Relaxed structures: PtAu2Cu9

Films of PtAu2Cu9 with (0001) faces were cut to different thicknesses. Each has the bulk's composition, and bare surfaces. Indices refer to the conventional cell of the ordered crystal (P-3m1). On the cubic axes of the simpler crystal in which Pt and Au aren't told apart, (0001) is of the type {111}. The in-plane lattice was held at the bulk's, and all atoms relaxed.

The (0001) surface of PtAu2Cu9 (P-3m1), 6.4 Å film, relaxed in PBEsol (Quantum ESPRESSO):
12
Lattice="5.2223 0 0 -2.6112 4.5227 0 0 0 17.311" pbc="T T F"
Au 2.611 1.508 6.441
Cu 0 1.541 6.58
Cu -1.277 3.752 6.58
Cu 1.277 3.752 6.58
Pt 0 0 8.656
Cu 2.611 0 8.656
Cu -1.306 2.261 8.656
Cu 1.306 2.261 8.656
Cu 1.334 0.77 10.731
Cu 3.888 0.77 10.731
Cu 2.611 2.982 10.731
Au 0 3.015 10.87

The (0001) surface of PtAu2Cu9 (P-3m1), 12.8 Å film, relaxed in PBEsol (Quantum ESPRESSO):
24
Lattice="5.2223 0 0 -2.6112 4.5227 0 0 0 23.7087" pbc="T T F"
Au 2.611 1.508 6.458
Cu 0 1.541 6.576
Cu -1.277 3.752 6.576
Cu 1.277 3.752 6.576
Pt 0 0 8.656
Cu 2.611 0.002 8.651
Cu 1.308 2.26 8.651
Cu 3.915 2.26 8.651
Cu 1.296 0.748 10.765
Cu 3.926 0.748 10.765
Au 0 3.015 10.811
Cu 2.611 3.026 10.765
Cu 0 1.497 12.944
Au 2.611 1.508 12.898
Cu -1.315 3.774 12.944
Cu 1.315 3.774 12.944
Pt 0 0 15.052
Cu -1.303 2.263 15.058
Cu 1.303 2.263 15.058
Cu 0 4.52 15.058
Cu 1.334 0.77 17.133
Cu 3.888 0.77 17.133
Cu 2.611 2.982 17.133
Au 0 3.015 17.251

The (0001) surface of PtAu2Cu9 (P-3m1), 19.2 Å film, relaxed in PBEsol (Quantum ESPRESSO):
36
Lattice="5.2223 0 0 -2.6112 4.5227 0 0 0 30.1063" pbc="T T F"
Au 2.611 1.508 6.45
Cu 0 1.542 6.574
Cu -1.276 3.752 6.574
Cu 1.276 3.752 6.574
Cu 2.611 0.003 8.65
Cu 1.308 2.26 8.65
Cu 3.914 2.26 8.65
Pt 0 0 8.655
Cu 1.298 0.749 10.76
Cu 3.925 0.749 10.76
Au 0 3.015 10.808
Cu 2.611 3.024 10.76
Cu 0 1.496 12.939
Au 2.611 1.508 12.895
Cu -1.316 3.775 12.939
Cu 1.316 3.775 12.939
Pt 0 0 15.053
Cu 2.611 0 15.053
Cu -1.306 2.261 15.053
Cu 1.306 2.261 15.053
Cu 1.295 0.748 17.167
Cu 3.927 0.748 17.167
Au 0 3.015 17.211
Cu 2.611 3.027 17.167
Cu 0 1.498 19.346
Au 2.611 1.508 19.298
Cu -1.313 3.773 19.346
Cu 1.313 3.773 19.346
Pt 0 0 21.451
Cu -1.303 2.263 21.456
Cu 1.303 2.263 21.456
Cu 0 4.519 21.456
Cu 1.335 0.771 23.533
Cu 3.887 0.771 23.533
Cu 2.611 2.981 23.533
Au 0 3.015 23.656
